Computed properties of ZnSbSe (Pmn21)

This crystal was modelled from CuSbSe (Pmn21) by replacing Cu by Zn.

The geometry is from r2SCAN (our DFT code, 500 eV cutoff) under symmetry constraints. Values from PBEsol (our DFT code) follow a separate relaxation.

Computing times, on virtual CPUs of a shared AMD EPYC server
Method | k-points | One run
r2SCAN (our DFT code) | 9×7×6 | 94 s on 1 CPU
PBEsol (our DFT code) | 9×7×6 | 54 s on 1 CPU
r2SCAN-L (VASP) | 9×7×6 | not given
r2SCAN+rVV10 (VASP) | 9×7×6 | not given
HSE06 (our DFT code) | 7×6×5 | 80 s on 4 CPUs
One run is the wall time to compute the 6-atom cell from scratch, at fixed geometry with those k-points, plus any analysis of its bands, orbitals and charges, which differs between methods.

A machine-learned potential finds that this structure, once disturbed, distorts and gains at least 100 meV per atom. The plasma energy is the unscreened one, from the bands' slopes on the Fermi surface, which was sampled on a fine grid of its own, and not on the k-mesh. It is not the plasmon's energy, which is shifted by transitions between bands. Among metals that have been measured, Drude fits to optical data mostly come within 10% of such values for simple and noble metals. They are up to about 40% lower for transition metals and their compounds, and lower still for strongly correlated ones. The mean over directions is a root mean square. The product ρλ of resistivity and mean free path follows from the Fermi surface alone, which was sampled on a fine grid of its own, and not on the k-mesh. It assumes one mean free path λ for all electrons, and gives neither ρ nor λ by itself. The smaller it is, the less resistivity a thin film's or wire's surfaces add. As a guide to real films it is rough: among metals that have been measured, fits to resistivity against thickness match it for some, and are larger for most, at times tenfold. The mean over directions is a harmonic one.

The crystal is orthorhombic (Pmn21). Its primitive cell in JSON:
{"lattice_angstrom": [[3.6742, 0.0, 0.0], [0.0, 5.5612, 0.0], [0.0, 0.0, 6.9128]], "species": ["Zn", "Zn", "Se", "Se", "Sb", "Sb"], "fractional": [[0.0, 0.2113, 0.013], [0.5, 0.7887, 0.513], [0.0, 0.0799, 0.6115], [0.5, 0.9201, 0.1115], [0.0, 0.4376, 0.3725], [0.5, 0.5624, 0.8725]]}

Formation energy (eV/atom): r2SCAN gives −0.189, PBEsol gives −0.142
Volume per atom (Å³): r2SCAN gives 23.54, PBEsol gives 22.53
Drude plasma energy (mean over directions), in eV: r2SCAN gives 4.16, PBEsol gives 4.31
Resistivity times mean free path, ρλ (mean over directions), in 10⁻¹⁶ Ω m²: r2SCAN gives 21.9, PBEsol gives 19.7

It has no band gap in r2SCAN. It has none in HSE06 either.

At 0 K, PBEsol finds no imaginary vibration at the zone centre, though the machine-learned potential PET-OMat-S finds it unstable, with imaginary vibration in a supercell of 48 atoms (down to 27i cm⁻¹).